Relaxed structures: Mo2RhPt

In Mo2RhPt, every Pt atom was replaced by Al, Cu or Ir. Each began in the structure of Mo2RhPt, and the atoms and the lattice relaxed within its symmetry.

Mo2RhPt (Pmmm), relaxed in PBEsol (VASP):
{"group": "Pmmm", "cell": {"a": 2.701, "b": 3.988, "c": 5.413}, "sites": [["Mo", "2q", 0, 0, 0.2419], ["Pt", "1h", 0.5, 0.5, 0.5], ["Rh", "1f", 0.5, 0.5, 0]]}

Mo2RhPt (Pmmm), relaxed in GAM (VASP):
{"group": "Pmmm", "cell": {"a": 2.733, "b": 4.032, "c": 5.472}, "sites": [["Mo", "2q", 0, 0, 0.2436], ["Pt", "1h", 0.5, 0.5, 0.5], ["Rh", "1f", 0.5, 0.5, 0]]}

Mo2RhPt (Pmmm), relaxed in LDA (Quantum ESPRESSO):
{"group": "Pmmm", "cell": {"a": 2.684, "b": 3.961, "c": 5.379}, "sites": [["Mo", "2q", 0, 0, 0.2419], ["Pt", "1h", 0.5, 0.5, 0.5], ["Rh", "1f", 0.5, 0.5, 0]]}

Mo2RhAl (Pmmm), relaxed in PBEsol (VASP):
{"group": "Pmmm", "cell": {"a": 2.723, "b": 4.186, "c": 5.096}, "sites": [["Al", "1h", 0.5, 0.5, 0.5], ["Mo", "2q", 0, 0, 0.2544], ["Rh", "1f", 0.5, 0.5, 0]]}

Mo2RhAl (Pmmm), relaxed in GAM (VASP):
{"group": "Pmmm", "cell": {"a": 2.732, "b": 4.189, "c": 5.21}, "sites": [["Al", "1h", 0.5, 0.5, 0.5], ["Mo", "2q", 0, 0, 0.2546], ["Rh", "1f", 0.5, 0.5, 0]]}

Mo2RhAl (Pmmm), relaxed in LDA (Quantum ESPRESSO):
{"group": "Pmmm", "cell": {"a": 2.707, "b": 4.158, "c": 5.049}, "sites": [["Al", "1h", 0.5, 0.5, 0.5], ["Mo", "2q", 0, 0, 0.2544], ["Rh", "1f", 0.5, 0.5, 0]]}

Mo2RhCu (Pmmm), relaxed in PBEsol (VASP):
{"group": "Pmmm", "cell": {"a": 2.671, "b": 3.948, "c": 5.25}, "sites": [["Cu", "1h", 0.5, 0.5, 0.5], ["Mo", "2q", 0, 0, 0.2526], ["Rh", "1f", 0.5, 0.5, 0]]}

Mo2RhCu (Pmmm), relaxed in GAM (VASP):
{"group": "Pmmm", "cell": {"a": 2.707, "b": 3.988, "c": 5.341}, "sites": [["Cu", "1h", 0.5, 0.5, 0.5], ["Mo", "2q", 0, 0, 0.2517], ["Rh", "1f", 0.5, 0.5, 0]]}

Mo2RhCu (Pmmm), relaxed in LDA (Quantum ESPRESSO):
{"group": "Pmmm", "cell": {"a": 2.652, "b": 3.913, "c": 5.208}, "sites": [["Cu", "1h", 0.5, 0.5, 0.5], ["Mo", "2q", 0, 0, 0.2533], ["Rh", "1f", 0.5, 0.5, 0]]}

Mo2RhIr (Pmmm), relaxed in PBEsol (VASP):
{"group": "Pmmm", "cell": {"a": 2.73, "b": 3.873, "c": 5.456}, "sites": [["Ir", "1h", 0.5, 0.5, 0.5], ["Mo", "2q", 0, 0, 0.2511], ["Rh", "1f", 0.5, 0.5, 0]]}

Mo2RhIr (Pmmm), relaxed in GAM (VASP):
{"group": "Pmmm", "cell": {"a": 2.757, "b": 3.907, "c": 5.505}, "sites": [["Ir", "1h", 0.5, 0.5, 0.5], ["Mo", "2q", 0, 0, 0.2523], ["Rh", "1f", 0.5, 0.5, 0]]}

Mo2RhIr (Pmmm), relaxed in LDA (Quantum ESPRESSO):
{"group": "Pmmm", "cell": {"a": 2.713, "b": 3.851, "c": 5.421}, "sites": [["Ir", "1h", 0.5, 0.5, 0.5], ["Mo", "2q", 0, 0, 0.2507], ["Rh", "1f", 0.5, 0.5, 0]]}

Mo2RhCu (Pmmm), held on the lattice of Mo2RhPt, relaxed in PBEsol (VASP):
{"group": "Pmmm", "cell": {"a": 2.701, "b": 3.989, "c": 5.413}, "sites": [["Cu", "1h", 0.5, 0.5, 0.5], ["Mo", "2q", 0, 0, 0.2515], ["Rh", "1f", 0.5, 0.5, 0]]}

Mo2RhCu (Pmmm), held on the lattice of Mo2RhPt, relaxed in GAM (VASP):
{"group": "Pmmm", "cell": {"a": 2.733, "b": 4.032, "c": 5.471}, "sites": [["Cu", "1h", 0.5, 0.5, 0.5], ["Mo", "2q", 0, 0, 0.2507], ["Rh", "1f", 0.5, 0.5, 0]]}

Mo2RhCu (Pmmm), held on the lattice of Mo2RhPt, relaxed in LDA (Quantum ESPRESSO):
{"group": "Pmmm", "cell": {"a": 2.684, "b": 3.961, "c": 5.379}, "sites": [["Cu", "1h", 0.5, 0.5, 0.5], ["Mo", "2q", 0, 0, 0.2523], ["Rh", "1f", 0.5, 0.5, 0]]}
